Relaxed structures: Ga4BAs3Sb2

In Ga4BAs3Sb2, one Sb atom in 10 (next to 2 B and 2 Ga) was replaced by Ge or Bi. All runs used one cell of 50 atoms, in which the atoms and the lattice relaxed.

Ga4BAs3Sb2 (Cm), relaxed in r2SCAN+D3(BJ):
{"group": "Cm", "cell": {"a": 13.253, "b": 3.983, "c": 9.775, "beta": 119.09}, "sites": [["As", "2a", 0.0022, 0, 0.7677], ["As", "2a", 0.0992, 0.5, 0.168], ["As", "2a", 0.2942, 0.5, 0.9436], ["B", "2a", 0.1017, 0.5, 0.3826], ["Ga", "2a", 0.1947, 0, 0.7951], ["Ga", "2a", 0.2932, 0.5, 0.192], ["Ga", "2a", 0.4095, 0, 0.6132], ["Ga", "2a", 0.4987, 0.5, 0.0151], ["Sb", "2a", 0.1875, 0, 0.5204], ["Sb", "2a", 0.4191, 0, 0.3523]]}

Ge substituting for Sb (next to 2 B and 2 Ga) in Ga4BAs3Sb2 (Cm), 1 in 10, relaxed in r2SCAN:
50
Lattice="-4.7982 0 8.5768 6.6524 -9.8864 0.0311 6.6524 9.8864 0.0311" pbc="T T T"
As 2.465 -3.963 0.487
As 9.118 -1.968 0.518
As 2.467 0.038 0.522
As 9.107 1.977 0.518
As 2.467 3.916 0.522
Ga 3.104 -5.942 1.783
Ga 3.072 -1.968 1.768
Ga 9.757 0.01 1.814
Ga 3.072 5.922 1.768
As 5.527 -9.851 2.037
As 5.527 -5.967 2.037
As 5.502 -1.974 2.011
Ga 2.99 1.977 1.979
As 5.464 1.977 2.011
As 5.502 5.929 2.011
Ga 6.008 -3.963 3.337
Ga 5.999 0.013 3.344
Ga 5.999 3.942 3.344
Ga 6.008 7.917 3.337
Ga -0.438 1.977 3.371
Sb 1.854 -5.925 4.123
Sb 1.858 -1.936 4.125
Sb 1.858 5.891 4.125
Sb 8.507 -0.007 4.154
Ge 1.882 1.977 4.189
B 2.334 -3.935 5.317
B 8.986 -1.997 5.348
B 2.299 0.117 5.267
B 2.299 3.837 5.267
B 8.992 1.977 5.351
Sb 4.627 -7.909 5.532
Sb 4.614 -3.963 5.575
Sb 4.582 0.024 5.555
Sb 4.582 3.931 5.555
Sb 4.614 7.918 5.575
Ga -1.125 -3.972 6.949
Ga 5.528 -1.96 6.98
Ga -1.128 0.028 6.985
Ga 5.549 1.977 6.996
Ga -1.128 3.927 6.985
As 1.337 0.021 7.126
As 1.337 3.933 7.126
As 1.357 -7.909 7.158
As 1.341 -3.951 7.15
As 1.341 7.906 7.15
Ga 1.952 -5.924 8.496
Ga 1.936 -1.955 8.468
Ga -4.7 -0.008 8.465
Ga 1.918 1.977 8.489
Ga 1.936 5.91 8.468

Ge substituting for Sb (next to 2 B and 2 Ga) in Ga4BAs3Sb2 (Cm), 1 in 10, relaxed in PBEsol:
50
Lattice="-4.7816 0 8.5577 6.6329 -9.8421 0.033 6.6329 9.8421 0.033" pbc="T T T"
As 2.459 -3.945 0.49
As 9.092 -1.96 0.523
As 2.461 0.044 0.526
As 9.079 1.968 0.523
As 2.461 3.892 0.526
Ga 3.094 -5.915 1.791
Ga 3.061 -1.957 1.773
Ga 9.727 0.01 1.824
Ga 3.061 5.894 1.773
As 5.515 -9.803 2.031
As 5.515 -5.945 2.031
As 5.489 -1.966 2.006
Ga 2.976 1.968 1.993
As 5.445 1.968 2.002
As 5.489 5.903 2.006
Ga 5.993 -3.947 3.335
Ga 5.985 0.014 3.34
Ga 5.985 3.923 3.34
Ga 5.993 7.884 3.335
Ga -0.424 1.968 3.365
Sb 1.851 -5.897 4.126
Sb 1.856 -1.927 4.128
Sb 1.856 5.864 4.128
Sb 8.484 -0.008 4.159
Ge 1.884 1.968 4.204
B 2.327 -3.917 5.302
B 8.96 -1.988 5.335
B 2.293 0.109 5.256
B 8.964 1.968 5.336
B 2.293 3.828 5.256
Sb 4.606 -7.874 5.51
Sb 4.561 0.023 5.541
Sb 4.561 3.914 5.541
Sb 4.593 -3.948 5.561
Sb 4.593 7.885 5.561
Ga -1.118 -3.953 6.934
Ga 5.515 -1.952 6.967
Ga -1.123 0.031 6.97
Ga 5.536 1.968 6.984
Ga -1.123 3.906 6.97
As 1.358 -7.874 7.133
As 1.341 -3.933 7.126
As 1.337 0.02 7.102
As 1.337 3.917 7.102
As 1.341 7.87 7.126
Ga 1.935 -1.947 8.446
Ga -4.681 -0.009 8.439
Ga 1.935 5.884 8.446
Ga 1.951 -5.896 8.472
Ga 1.917 1.968 8.466

Ge substituting for Sb (next to 2 B and 2 Ga) in Ga4BAs3Sb2 (Cm), 1 in 10, relaxed in r2SCAN+D3(BJ):
50
Lattice="-4.7747 0 8.539 6.6208 -9.8322 0.0315 6.6208 9.8322 0.0315" pbc="T T T"
As 2.453 -3.942 0.487
As 9.074 -1.957 0.518
As 2.455 0.04 0.521
As 9.063 1.966 0.518
As 2.455 3.893 0.521
Ga 3.089 -5.909 1.778
Ga 3.056 -1.957 1.762
Ga 9.71 0.01 1.81
Ga 3.056 5.89 1.762
As 5.501 -9.796 2.027
As 5.501 -5.935 2.027
As 5.476 -1.964 2.001
Ga 2.975 1.966 1.973
As 5.437 1.966 2
As 5.476 5.897 2.001
Ga 5.979 -3.941 3.322
Ga 5.971 0.012 3.329
Ga 5.971 3.921 3.329
Ga 5.979 7.874 3.322
Ga -0.434 1.966 3.355
Sb 1.844 -5.892 4.104
Sb 1.848 -1.926 4.106
Sb 8.465 -0.008 4.136
Sb 1.848 5.858 4.106
Ge 1.873 1.966 4.171
B 2.287 0.115 5.243
B 2.287 3.818 5.243
B 2.322 -3.913 5.292
B 8.943 -1.986 5.324
B 8.949 1.966 5.326
Sb 4.607 -7.866 5.505
Sb 4.593 -3.941 5.55
Sb 4.561 0.023 5.53
Sb 4.561 3.91 5.53
Sb 4.593 7.874 5.55
Ga -1.116 -3.95 6.922
Ga 5.505 -1.949 6.954
Ga -1.12 0.028 6.957
Ga 5.526 1.966 6.968
Ga -1.12 3.905 6.957
As 1.351 -7.866 7.127
As 1.336 -3.929 7.12
As 1.332 0.021 7.095
As 1.332 3.912 7.095
As 1.336 7.862 7.12
Ga 1.929 -1.944 8.431
Ga -4.676 -0.008 8.427
Ga 1.929 5.877 8.431
Ga 1.944 -5.891 8.459
Ga 1.91 1.966 8.452

Bi substituting for Sb (next to 2 B and 2 Ga) in Ga4BAs3Sb2 (Cm), 1 in 10, relaxed in r2SCAN:
50
Lattice="-4.8149 0 8.5751 6.6662 -10.0302 0.0258 6.6662 10.0302 0.0258" pbc="T T T"
As 2.47 -4.006 0.492
As 9.137 -2.012 0.517
As 2.475 -0.009 0.477
As 9.145 2.006 0.52
As 2.475 4.021 0.477
Ga 3.112 2.006 1.715
Ga 3.077 -6.01 1.766
Ga 3.087 -2.005 1.773
Ga 9.744 -0.008 1.792
Ga 3.087 6.017 1.773
As 5.507 -6.007 2.012
As 5.517 -2.009 2.027
As 12.173 -0.011 2.038
As 5.533 2.006 2.011
As 5.517 6.021 2.027
Ga 5.952 -8.024 3.328
Ga 6.01 0 3.348
Ga 6.01 4.012 3.348
Ga 6.01 -4.013 3.353
Ga 6.01 8.025 3.353
Sb 1.857 -6.025 4.131
Sb 1.858 -2.029 4.134
Bi 1.855 2.006 4.118
Sb 1.858 6.042 4.134
Sb 8.523 0.007 4.157
B 2.337 -4.026 5.317
B 9.003 -1.992 5.342
B 8.998 2.006 5.348
B 2.356 -0.073 5.352
B 2.356 4.085 5.352
Sb 4.617 -8.024 5.588
Sb 4.624 -4.009 5.583
Sb 4.634 -0.011 5.591
Sb 4.634 4.024 5.591
Sb 4.624 8.021 5.583
Ga -1.127 -4.008 6.941
Ga -1.131 -0.007 6.924
Ga -1.131 4.019 6.924
Ga 5.539 -2.011 6.967
Ga 5.523 2.006 6.962
As 1.329 -8.024 7.155
As 1.342 -4.013 7.157
As 1.341 -0.014 7.168
As 1.341 4.026 7.168
As 1.342 8.025 7.157
Ga -4.729 0.002 8.444
Ga 1.937 -6.02 8.47
Ga 1.938 -2.015 8.484
Ga 1.954 2.006 8.466
Ga 1.938 6.027 8.484

Bi substituting for Sb (next to 2 B and 2 Ga) in Ga4BAs3Sb2 (Cm), 1 in 10, relaxed in PBEsol:
50
Lattice="-4.7977 0 8.5489 6.6437 -9.9963 0.0265 6.6437 9.9963 0.0265" pbc="T T T"
As 2.463 -3.992 0.494
As 9.107 -2.006 0.52
As 2.468 -0.009 0.479
As 9.116 1.999 0.524
As 2.468 4.008 0.479
Ga 3.101 1.999 1.718
Ga 3.065 -5.99 1.771
Ga 3.075 -1.998 1.778
Ga 9.709 -0.008 1.798
Ga 3.075 5.997 1.778
As 5.492 -5.986 2.004
As 5.503 -2.002 2.019
As 12.136 -0.011 2.031
As 5.519 1.999 2.003
As 5.503 6.001 2.019
Ga 5.932 -7.997 3.321
Ga 5.992 -3.999 3.347
Ga 5.992 0 3.341
Ga 5.992 3.998 3.341
Ga 5.992 7.997 3.347
Sb 1.853 -6.006 4.131
Sb 1.855 -2.024 4.134
Bi 1.851 1.999 4.118
Sb 1.855 6.023 4.134
Sb 8.497 0.008 4.157
B 2.328 -4.014 5.296
B 8.972 -1.984 5.323
B 2.347 -0.073 5.331
B 8.966 1.999 5.328
B 2.347 4.071 5.331
Sb 4.592 -7.997 5.571
Sb 4.599 -3.995 5.564
Sb 4.61 -0.011 5.573
Sb 4.61 4.01 5.573
Sb 4.599 7.993 5.564
Ga -1.122 -3.994 6.919
Ga 5.522 -2.003 6.945
Ga -1.126 -0.008 6.901
Ga 5.505 1.999 6.94
Ga -1.126 4.006 6.901
As 1.34 -4 7.126
As 1.338 -0.014 7.138
As 1.338 4.012 7.138
As 1.34 7.998 7.126
As 7.97 1.999 7.151
Ga 1.934 -6 8.437
Ga -4.71 0.002 8.411
Ga 1.951 1.999 8.433
Ga 1.934 -2.008 8.451
Ga 1.934 6.007 8.451

Bi substituting for Sb (next to 2 B and 2 Ga) in Ga4BAs3Sb2 (Cm), 1 in 10, relaxed in r2SCAN+D3(BJ):
50
Lattice="-4.7921 0 8.5353 6.6344 -9.9775 0.0255 6.6344 9.9775 0.0255" pbc="T T T"
As 2.458 -3.985 0.49
As 9.092 -2.002 0.516
As 2.463 -0.009 0.476
As 9.101 1.996 0.519
As 2.463 4 0.476
Ga 3.097 1.996 1.708
Ga 3.062 -5.979 1.76
Ga 3.071 -1.994 1.767
Ga 9.696 -0.008 1.786
Ga 3.071 5.985 1.767
As 5.481 -5.976 2
As 5.491 -1.999 2.016
As 12.115 -0.011 2.026
As 5.507 1.996 2
As 5.491 5.99 2.016
Ga 5.922 -7.982 3.311
Ga 5.981 -3.992 3.336
Ga 5.981 0 3.331
Ga 5.981 3.991 3.331
Ga 5.981 7.983 3.336
Sb 1.847 -5.993 4.111
Sb 1.848 -2.018 4.114
Sb 8.481 0.007 4.137
Bi 1.844 1.996 4.098
Sb 1.848 6.009 4.114
B 2.325 -4.005 5.29
B 8.959 -1.981 5.316
B 2.343 -0.071 5.325
B 8.954 1.996 5.321
B 2.343 4.062 5.325
Sb 4.596 -7.982 5.562
Sb 4.603 -3.988 5.556
Sb 4.612 -0.011 5.564
Sb 4.612 4.002 5.564
Sb 4.603 7.979 5.556
Ga -1.119 -3.986 6.911
Ga 5.515 -2 6.937
Ga -1.123 -0.007 6.895
Ga 5.499 1.996 6.932
Ga -1.123 3.998 6.895
As 1.323 -7.982 7.122
As 1.336 -3.992 7.124
As 1.334 -0.014 7.136
As 1.334 4.005 7.136
As 1.336 7.983 7.124
Ga 1.929 -5.989 8.43
Ga 1.929 -2.004 8.444
Ga -4.706 0.002 8.404
Ga 1.945 1.996 8.426
Ga 1.929 5.995 8.444
